InGaAl8As4P6 (Pm)

InGaAl8As4P6 was built from InAl4As2Sb3 (R3m; itself made from AlSb by substitution) by replacing 50% of the In by Ga in an ordered pattern, then replacing Sb by P.

Structure relaxed by r2SCAN in the program VASP. Also run on that structure: the hybrid HSE06 (VASP). Relaxed separately: PBEsol (VASP).

Computing times, on virtual CPUs of a shared Intel Xeon server
Method | k-points | One run
r2SCAN (VASP) | 5×3×1 | 6.2 min on 1 CPU
PBEsol (VASP) | 5×3×1 | 3 min on 1 CPU
TPSS (VASP) | 5×3×1 | 6.2 min on 1 CPU
OFR2 (VASP) | 5×3×1 | 4.5 min on 1 CPU
B1WC (VASP) | 3×2×1 | 3.3 min on 4 CPUs
HSE06 (VASP) | 3×2×1 | 3.4 min on 4 CPUs
One run is the wall time to compute the 20-atom cell from scratch, at fixed geometry with those k-points, plus any analysis of its bands, orbitals and charges, which differs between methods.

The formation energy's elemental references include orthorhombic P. Optical values are for the mean permittivity over polarisations, from direct transitions, broadened by 0.1 eV or more, and lack excitons, local fields and phonons. They have a k-mesh of their own (8×4×2), which can leave them a few per cent off. For HSE06 they come from the transitions of r2SCAN, all moved by the difference between the direct gaps, which can jump by a few tenths of an eV where that gap changes its k-point or its bands. The onset of absorption is not the band gap. In tests on known crystals, it was typically 23% too low in PBEsol and 8% too low in r2SCAN, but 9% too high with the hybrid HSE06.

The crystal is monoclinic (Pm). Its primitive cell in fractional coordinates:
a, b, c = 3.959, 6.85, 16.291 Å; α, β, γ = 98.04°, 90°, 90°
Al 0 0.0021 0.9974
Al 0.5 0.4963 0.0003
Al 0.5 0.9012 0.2017
Al 0 0.4009 0.2051
Al 0 0.7993 0.3952
Al 0.5 0.2982 0.3981
Al 0 0.1989 0.6029
Al 0.5 0.7031 0.6
As 0.5 0.8498 0.0488
As 0 0.3502 0.0536
As 0 0.1481 0.4506
As 0.5 0.6511 0.4478
Ga 0.5 0.1001 0.7999
In 0 0.6006 0.7997
P 0 0.7507 0.2484
P 0.5 0.2491 0.251
P 0.5 0.0508 0.6517
P 0 0.5485 0.6424
P 0 0.9655 0.8509
P 0.5 0.4356 0.8547

Property | r2SCAN | HSE06 | PBEsol
Band gap (eV) | 1.71 | 2.09 | 1.27
Formation energy (eV/atom) | −0.626 | n/a | −0.450
Volume per atom (Å³) | 21.87 | n/a | 21.84
Onset of strong absorption (10 per μm), in eV | 3.29 | 3.64 | 2.76

In r2SCAN the gap is direct; the valence edge is mainly P p and As p.

At 0 K, PBEsol finds no imaginary vibration at the zone centre.